Relaxed structures: RbK3Na2As2

In RbK3Na2As2, every As atom was replaced by P or Sb. Each began in the structure of RbK3Na2As2, and the atoms and the lattice relaxed within its symmetry.

RbK3Na2As2 (P3m1), relaxed in LDA (VASP):
{"group": "P3m1", "cell": {"a": 5.219, "c": 10.372}, "sites": [["As", "1a", 0, 0, 0.6593], ["As", "1b", "1/3", "2/3", 0.1697], ["K", "1a", 0, 0, 0.3302], ["K", "1b", "1/3", "2/3", 0.4975], ["K", "1b", "1/3", "2/3", 0.8241], ["Na", "1c", "2/3", "1/3", 0.1738], ["Na", "1c", "2/3", "1/3", 0.6579], ["Rb", "1a", 0, 0, 0.9995]]}

RbK3Na2As2 (P3m1), relaxed in r2SCAN+SOC (our DFT code):
{"group": "P3m1", "cell": {"a": 5.348, "c": 10.731}, "sites": [["As", "1a", 0, 0, 0.6593], ["As", "1b", "1/3", "2/3", 0.171], ["K", "1a", 0, 0, 0.3298], ["K", "1b", "1/3", "2/3", 0.4978], ["K", "1b", "1/3", "2/3", 0.8222], ["Na", "1c", "2/3", "1/3", 0.1742], ["Na", "1c", "2/3", "1/3", 0.6574], ["Rb", "1a", 0, 0, 0.0003]]}

RbK3Na2As2 (P3m1), relaxed in r2SCAN-L (VASP):
{"group": "P3m1", "cell": {"a": 5.341, "c": 10.747}, "sites": [["As", "1a", 0, 0, 0.6596], ["As", "1b", "1/3", "2/3", 0.1711], ["K", "1a", 0, 0, 0.33], ["K", "1b", "1/3", "2/3", 0.498], ["K", "1b", "1/3", "2/3", 0.8221], ["Na", "1c", "2/3", "1/3", 0.1738], ["Na", "1c", "2/3", "1/3", 0.6568], ["Rb", "1a", 0, 0, 0.0006]]}

RbK3Na2As2 (P3m1), relaxed in LC-ωPBE (our DFT code):
{"group": "P3m1", "cell": {"a": 5.304, "c": 10.665}, "sites": [["As", "1a", 0, 0, 0.6597], ["As", "1b", "1/3", "2/3", 0.1707], ["K", "1a", 0, 0, 0.3292], ["K", "1b", "1/3", "2/3", 0.4984], ["K", "1b", "1/3", "2/3", 0.8217], ["Na", "1c", "2/3", "1/3", 0.1739], ["Na", "1c", "2/3", "1/3", 0.6575], ["Rb", "1a", 0, 0, 0.0009]]}

RbK3Na2P2 (P3m1), relaxed in PBEsol (our DFT code):
{"group": "P3m1", "cell": {"a": 5.202, "c": 10.439}, "sites": [["K", "1a", 0, 0, 0.3304], ["K", "1b", "1/3", "2/3", 0.4973], ["K", "1b", "1/3", "2/3", 0.8219], ["Na", "1c", "2/3", "1/3", 0.174], ["Na", "1c", "2/3", "1/3", 0.6575], ["P", "1a", 0, 0, 0.6594], ["P", "1b", "1/3", "2/3", 0.1708], ["Rb", "1a", 0, 0, 0.0007]]}

RbK3Na2P2 (P3m1), relaxed in r2SCAN (our DFT code):
{"group": "P3m1", "cell": {"a": 5.23, "c": 10.552}, "sites": [["K", "1a", 0, 0, 0.3299], ["K", "1b", "1/3", "2/3", 0.4979], ["K", "1b", "1/3", "2/3", 0.8213], ["Na", "1c", "2/3", "1/3", 0.1743], ["Na", "1c", "2/3", "1/3", 0.6572], ["P", "1a", 0, 0, 0.6591], ["P", "1b", "1/3", "2/3", 0.1717], ["Rb", "1a", 0, 0, 0.0007]]}

RbK3Na2P2 (P3m1), relaxed in LDA (VASP):
{"group": "P3m1", "cell": {"a": 5.105, "c": 10.187}, "sites": [["K", "1a", 0, 0, 0.3304], ["K", "1b", "1/3", "2/3", 0.4975], ["K", "1b", "1/3", "2/3", 0.8235], ["Na", "1c", "2/3", "1/3", 0.1736], ["Na", "1c", "2/3", "1/3", 0.6578], ["P", "1a", 0, 0, 0.6593], ["P", "1b", "1/3", "2/3", 0.1703], ["Rb", "1a", 0, 0, 0.9997]]}

RbK3Na2P2 (P3m1), relaxed in r2SCAN+SOC (our DFT code):
{"group": "P3m1", "cell": {"a": 5.23, "c": 10.552}, "sites": [["K", "1a", 0, 0, 0.3299], ["K", "1b", "1/3", "2/3", 0.4978], ["K", "1b", "1/3", "2/3", 0.8213], ["Na", "1c", "2/3", "1/3", 0.1743], ["Na", "1c", "2/3", "1/3", 0.6572], ["P", "1a", 0, 0, 0.6592], ["P", "1b", "1/3", "2/3", 0.1717], ["Rb", "1a", 0, 0, 0.0007]]}

RbK3Na2P2 (P3m1), relaxed in r2SCAN-L (VASP):
{"group": "P3m1", "cell": {"a": 5.197, "c": 10.622}, "sites": [["K", "1a", 0, 0, 0.3298], ["K", "1b", "1/3", "2/3", 0.498], ["K", "1b", "1/3", "2/3", 0.8197], ["Na", "1c", "2/3", "1/3", 0.1745], ["Na", "1c", "2/3", "1/3", 0.6567], ["P", "1a", 0, 0, 0.6592], ["P", "1b", "1/3", "2/3", 0.1726], ["Rb", "1a", 0, 0, 0.0015]]}

RbK3Na2P2 (P3m1), relaxed in LC-ωPBE (our DFT code):
{"group": "P3m1", "cell": {"a": 5.184, "c": 10.48}, "sites": [["K", "1a", 0, 0, 0.3294], ["K", "1b", "1/3", "2/3", 0.4983], ["K", "1b", "1/3", "2/3", 0.8207], ["Na", "1c", "2/3", "1/3", 0.174], ["Na", "1c", "2/3", "1/3", 0.6573], ["P", "1a", 0, 0, 0.6595], ["P", "1b", "1/3", "2/3", 0.1715], ["Rb", "1a", 0, 0, 0.0013]]}

RbK3Na2Sb2 (P3m1), relaxed in PBEsol (our DFT code):
{"group": "P3m1", "cell": {"a": 5.603, "c": 11.07}, "sites": [["K", "1a", 0, 0, 0.3296], ["K", "1b", "1/3", "2/3", 0.4979], ["K", "1b", "1/3", "2/3", 0.824], ["Na", "1c", "2/3", "1/3", 0.1739], ["Na", "1c", "2/3", "1/3", 0.6582], ["Rb", "1a", 0, 0, 0.9998], ["Sb", "1a", 0, 0, 0.6597], ["Sb", "1b", "1/3", "2/3", 0.169]]}

RbK3Na2Sb2 (P3m1), relaxed in r2SCAN (our DFT code):
{"group": "P3m1", "cell": {"a": 5.644, "c": 11.192}, "sites": [["K", "1a", 0, 0, 0.3291], ["K", "1b", "1/3", "2/3", 0.4984], ["K", "1b", "1/3", "2/3", 0.8236], ["Na", "1c", "2/3", "1/3", 0.174], ["Na", "1c", "2/3", "1/3", 0.6579], ["Rb", "1a", 0, 0, 0.9998], ["Sb", "1a", 0, 0, 0.6595], ["Sb", "1b", "1/3", "2/3", 0.1698]]}

RbK3Na2Sb2 (P3m1), relaxed in LDA (VASP):
{"group": "P3m1", "cell": {"a": 5.497, "c": 10.823}, "sites": [["K", "1a", 0, 0, 0.3293], ["K", "1b", "1/3", "2/3", 0.4982], ["K", "1b", "1/3", "2/3", 0.8247], ["Na", "1c", "2/3", "1/3", 0.174], ["Na", "1c", "2/3", "1/3", 0.6582], ["Rb", "1a", 0, 0, 0.9993], ["Sb", "1a", 0, 0, 0.6594], ["Sb", "1b", "1/3", "2/3", 0.1689]]}

RbK3Na2Sb2 (P3m1), relaxed in r2SCAN+SOC (our DFT code):
{"group": "P3m1", "cell": {"a": 5.644, "c": 11.193}, "sites": [["K", "1a", 0, 0, 0.3291], ["K", "1b", "1/3", "2/3", 0.4984], ["K", "1b", "1/3", "2/3", 0.8236], ["Na", "1c", "2/3", "1/3", 0.174], ["Na", "1c", "2/3", "1/3", 0.658], ["Rb", "1a", 0, 0, 0.9997], ["Sb", "1a", 0, 0, 0.6595], ["Sb", "1b", "1/3", "2/3", 0.1698]]}

RbK3Na2Sb2 (P3m1), relaxed in r2SCAN-L (VASP):
{"group": "P3m1", "cell": {"a": 5.599, "c": 11.133}, "sites": [["K", "1a", 0, 0, 0.3294], ["K", "1b", "1/3", "2/3", 0.4981], ["K", "1b", "1/3", "2/3", 0.824], ["Na", "1c", "2/3", "1/3", 0.1738], ["Na", "1c", "2/3", "1/3", 0.6584], ["Rb", "1a", 0, 0, 0.9995], ["Sb", "1a", 0, 0, 0.6596], ["Sb", "1b", "1/3", "2/3", 0.1694]]}

RbK3Na2Sb2 (P3m1), relaxed in LC-ωPBE (our DFT code):
{"group": "P3m1", "cell": {"a": 5.595, "c": 11.121}, "sites": [["K", "1a", 0, 0, 0.3287], ["K", "1b", "1/3", "2/3", 0.4987], ["K", "1b", "1/3", "2/3", 0.8233], ["Na", "1c", "2/3", "1/3", 0.1739], ["Na", "1c", "2/3", "1/3", 0.6579], ["Rb", "1a", 0, 0, 0.0001], ["Sb", "1a", 0, 0, 0.6598], ["Sb", "1b", "1/3", "2/3", 0.1696]]}

RbK3Na2P2 (P3m1), held on the lattice of RbK3Na2As2, relaxed in HSE06 (our DFT code):
{"group": "P3m1", "cell": {"a": 5.362, "c": 10.804}, "sites": [["K", "1a", 0, 0, 0.3295], ["K", "1b", "1/3", "2/3", 0.4975], ["K", "1b", "1/3", "2/3", 0.8167], ["Na", "1c", "2/3", "1/3", 0.1758], ["Na", "1c", "2/3", "1/3", 0.6566], ["P", "1a", 0, 0, 0.659], ["P", "1b", "1/3", "2/3", 0.1734], ["Rb", "1a", 0, 0, 0.0036]]}

RbK3Na2P2 (P3m1), held on the lattice of RbK3Na2As2, relaxed in PBEsol (our DFT code):
{"group": "P3m1", "cell": {"a": 5.326, "c": 10.631}, "sites": [["K", "1a", 0, 0, 0.3303], ["K", "1b", "1/3", "2/3", 0.497], ["K", "1b", "1/3", "2/3", 0.8195], ["Na", "1c", "2/3", "1/3", 0.1748], ["Na", "1c", "2/3", "1/3", 0.657], ["P", "1a", 0, 0, 0.6591], ["P", "1b", "1/3", "2/3", 0.1719], ["Rb", "1a", 0, 0, 0.0023]]}

RbK3Na2P2 (P3m1), held on the lattice of RbK3Na2As2, relaxed in r2SCAN (our DFT code):
{"group": "P3m1", "cell": {"a": 5.348, "c": 10.73}, "sites": [["K", "1a", 0, 0, 0.3296], ["K", "1b", "1/3", "2/3", 0.4977], ["K", "1b", "1/3", "2/3", 0.8189], ["Na", "1c", "2/3", "1/3", 0.1751], ["Na", "1c", "2/3", "1/3", 0.6568], ["P", "1a", 0, 0, 0.6589], ["P", "1b", "1/3", "2/3", 0.1727], ["Rb", "1a", 0, 0, 0.0023]]}

RbK3Na2P2 (P3m1), held on the lattice of RbK3Na2As2, relaxed in LDA (VASP):
{"group": "P3m1", "cell": {"a": 5.219, "c": 10.372}, "sites": [["K", "1a", 0, 0, 0.33], ["K", "1b", "1/3", "2/3", 0.4976], ["K", "1b", "1/3", "2/3", 0.8215], ["Na", "1c", "2/3", "1/3", 0.1743], ["Na", "1c", "2/3", "1/3", 0.6574], ["P", "1a", 0, 0, 0.6591], ["P", "1b", "1/3", "2/3", 0.171], ["Rb", "1a", 0, 0, 0.0012]]}

RbK3Na2P2 (P3m1), held on the lattice of RbK3Na2As2, relaxed in r2SCAN+SOC (our DFT code):
{"group": "P3m1", "cell": {"a": 5.348, "c": 10.731}, "sites": [["K", "1a", 0, 0, 0.3296], ["K", "1b", "1/3", "2/3", 0.4977], ["K", "1b", "1/3", "2/3", 0.8189], ["Na", "1c", "2/3", "1/3", 0.1751], ["Na", "1c", "2/3", "1/3", 0.6568], ["P", "1a", 0, 0, 0.6589], ["P", "1b", "1/3", "2/3", 0.1727], ["Rb", "1a", 0, 0, 0.0023]]}

RbK3Na2P2 (P3m1), held on the lattice of RbK3Na2As2, relaxed in r2SCAN-L (VASP):
{"group": "P3m1", "cell": {"a": 5.342, "c": 10.747}, "sites": [["K", "1a", 0, 0, 0.3295], ["K", "1b", "1/3", "2/3", 0.4977], ["K", "1b", "1/3", "2/3", 0.8189], ["Na", "1c", "2/3", "1/3", 0.1744], ["Na", "1c", "2/3", "1/3", 0.6573], ["P", "1a", 0, 0, 0.6592], ["P", "1b", "1/3", "2/3", 0.1726], ["Rb", "1a", 0, 0, 0.0025]]}

RbK3Na2P2 (P3m1), held on the lattice of RbK3Na2As2, relaxed in LC-ωPBE (our DFT code):
{"group": "P3m1", "cell": {"a": 5.304, "c": 10.666}, "sites": [["K", "1a", 0, 0, 0.3289], ["K", "1b", "1/3", "2/3", 0.4983], ["K", "1b", "1/3", "2/3", 0.8182], ["Na", "1c", "2/3", "1/3", 0.1748], ["Na", "1c", "2/3", "1/3", 0.657], ["P", "1a", 0, 0, 0.6594], ["P", "1b", "1/3", "2/3", 0.1724], ["Rb", "1a", 0, 0, 0.0031]]}
